Relaxed structures: FeCoPtNi

Biaxial strain was applied to FeCoPtNi in the (010) plane. Positive strain is tensile. Indices refer to the conventional cell of the ordered crystal (Pmmm). On the tetragonal axes of the simpler crystal in which Fe and Co aren't told apart, (010) is of the type {100}. The atoms and the rest of the lattice relaxed, so that the only stress is the imposed one.

FeCoPtNi (Pmmm), -1.6% biaxial strain in the (010) plane, spin-polarized, relaxed in PBEsol (VASP):
{"group": "Pmmm", "cell": {"a": 3.526, "b": 3.626, "c": 3.676}, "sites": [["Co", "1d", 0.5, 0, 0.5], ["Fe", "1a", 0, 0, 0], ["Ni", "1f", 0.5, 0.5, 0], ["Pt", "1g", 0, 0.5, 0.5]]}

FeCoPtNi (Pmmm), -0.8% biaxial strain in the (010) plane, spin-polarized, relaxed in PBEsol (VASP):
{"group": "Pmmm", "cell": {"a": 3.555, "b": 3.642, "c": 3.655}, "sites": [["Co", "1f", 0.5, 0.5, 0], ["Fe", "1a", 0, 0, 0], ["Ni", "1d", 0.5, 0, 0.5], ["Pt", "1g", 0, 0.5, 0.5]]}

FeCoPtNi (Pmmm), +0.8% biaxial strain in the (010) plane, spin-polarized, relaxed in PBEsol (VASP):
{"group": "Pmmm", "cell": {"a": 3.574, "b": 3.612, "c": 3.714}, "sites": [["Co", "1f", 0.5, 0.5, 0], ["Fe", "1a", 0, 0, 0], ["Ni", "1g", 0, 0.5, 0.5], ["Pt", "1d", 0.5, 0, 0.5]]}

FeCoPtNi (Pmmm), +1.6% biaxial strain in the (010) plane, spin-polarized, relaxed in PBEsol (VASP):
{"group": "Pmmm", "cell": {"a": 3.539, "b": 3.641, "c": 3.744}, "sites": [["Co", "1f", 0.5, 0.5, 0], ["Fe", "1a", 0, 0, 0], ["Ni", "1g", 0, 0.5, 0.5], ["Pt", "1d", 0.5, 0, 0.5]]}

FeCoPtNi (Pmmm), +1.6% biaxial strain in the (010) plane, other dimensions held, spin-polarized, relaxed in PBEsol (VASP):
{"group": "Pmmm", "cell": {"a": 3.608, "b": 3.641, "c": 3.744}, "sites": [["Co", "1f", 0.5, 0.5, 0], ["Fe", "1a", 0, 0, 0], ["Ni", "1g", 0, 0.5, 0.5], ["Pt", "1d", 0.5, 0, 0.5]]}
